Computed properties of Ti2Ta2NbIr5 (P4/mmm)

This crystal was modelled from Ti2Ta2NbRu5 (P4/mmm; itself made from TiRu by substitution) by replacing Ru by Ir.

PBEsol: plane-wave DFT (VASP), gave the structure
SevenNet-0: machine-learned potential, relaxed for itself
r2SCAN: meta-GGA DFT (VASP), at the PBEsol geometry

Computing times, on virtual CPUs of a shared server
Method | k-points | One run
PBEsol (VASP) | 11×11×2 | 3.1 min on 2 CPUs
r2SCAN (VASP) | 11×11×2 | 10 min on 2 CPUs
SevenNet-0 | n/a | under 1 s on 1 CPU
One run is the wall time to compute the 10-atom cell from scratch, at fixed geometry with those k-points, plus any analysis of its bands, orbitals and charges, which differs between methods.

The cell's proportions changed by 23% as it relaxed. The density of states is a broadened average over interpolated bands, and can be 20% or more from the value at the Fermi level itself.

The crystal is tetragonal (P4/mmm). Its primitive cell in fractional coordinates:
a, b, c = 2.866, 2.866, 18.497 Å; α, β, γ = 90°, 90°, 90°
Ti 0 0 0.9051
Ti 0 0 0.0949
Nb 0 0 0.5
Ir 0.5 0.5 0.8119
Ir 0.5 0.5 0.6043
Ir 0.5 0.5 0.3957
Ir 0.5 0.5 0.1881
Ir 0.5 0.5 0
Ta 0 0 0.7069
Ta 0 0 0.2931

Formation energy (eV/atom): PBEsol gives −0.690, SevenNet-0 gives −0.676
Volume per atom (Å³): PBEsol gives 15.19, SevenNet-0 gives 15.80
Bulk modulus (GPa): SevenNet-0 gives 254
Density of states at E_F (states/eV per atom): PBEsol gives 0.78, r2SCAN gives 0.71

It has no band gap in PBEsol.

At 0 K, SevenNet-0 finds no imaginary vibration in a supercell of 40 atoms.